Tetragonal Ni6SiSb from first principles

The starting structure is a calculated one, made by putting other elements into a structure from the Materials Project or the Crystallography Open Database and relaxing it with the learned potential PET-OMat.

r2SCAN: meta-GGA DFT (our DFT code), gave the structure
HSE06: hybrid DFT (our DFT code), relaxed for itself
PBEsol: plane-wave DFT (our DFT code), relaxed for itself

Computing times, on virtual CPUs of a shared AMD EPYC server
Method | k-points | One run
r2SCAN (our DFT code) | 10×10×5 | 46 s on 1 CPU
r2SCAN (GPAW) | 10×10×5 | not given
PBEsol (our DFT code) | 10×10×5 | 40 s on 1 CPU
r2SCAN+rVV10 (our DFT code) | 10×10×5 | 30 s on 1 CPU
TM (VASP) | 10×10×5 | not given
HSE06 (our DFT code) | 8×8×4 | 1.9 min on 4 CPUs
HISS (our DFT code) | 8×8×4 | 55 s on 4 CPUs
PBEsol+DMFT (w2dynamics) | 14×14×6 | not given
One run is the wall time to compute the 8-atom cell from scratch, at fixed geometry with those k-points, plus any analysis of its bands, orbitals and charges, which differs between methods. DMFT's k-points and times are for primitive cells, which can have fewer atoms, and one run covers its bands and all the iterations of its loop.

The properties listed below are for a state with no moment on Ni. The resistivity is only the part that phonons cause in a perfect, ordered crystal, by the Boltzmann equation with harmonic phonons and no thermal expansion. In tests, half of 74 compounds measured 1.1 to 2 times r2SCAN's value, or 1.2 to 2.1 times PBEsol's, in part from their defects. A quarter measured more, carbides often several times as much, and a few about a third less than was computed. The mean over directions is the inverse of the mean conductivity, and is near a polycrystal's value. HSE06 tends to make a metal's bands too wide and its moments too large, so a GGA is often nearer to measurement. The density of states is a broadened average over interpolated bands, and can be 20% or more from the value at the Fermi level itself.

The crystal is tetragonal, P4/mmm (No. 123), with a = 3.595 Å, c = 7.110 Å. Its sites are Si 1c (1/2, 1/2, 0); Ni 1a (0, 0, 0), 1b (0, 0, 1/2), 4i (0, 1/2, 0.231); Sb 1d (1/2, 1/2, 1/2).

Property | r2SCAN | HSE06 | PBEsol
Formation energy (eV/atom) | −0.249 | −0.266 | −0.338
Volume per atom (Å³) | 11.49 | 11.42 | 11.41
Resistivity from phonons at 300 K (mean over directions), in μΩ cm | n/a | n/a | 21.4
Bulk modulus (GPa) | n/a | 207 | 213
Density of states at E_F (states/eV per atom) | 0.53 | 0.30 | 0.54
Shear modulus (GPa) | n/a | 84 | 91

It has no band gap in r2SCAN, and the states at the Fermi level are mainly Ni d. It has none in HSE06 or HISS either. Dynamical mean-field theory (PBEsol+DMFT in w2dynamics; U = 8.5 eV and J = 0.93 eV on Ni d; a static U of 2 eV on Sb p) describes the paramagnet at 600 K. Such results depend on U and J, and some true Mott insulators stay metals. The paramagnet is a Fermi liquid. It has a mass enhancement of 1.4 and no large unscreened d moment.

At 0 K, PBEsol finds no imaginary vibration in a supercell of 256 atoms.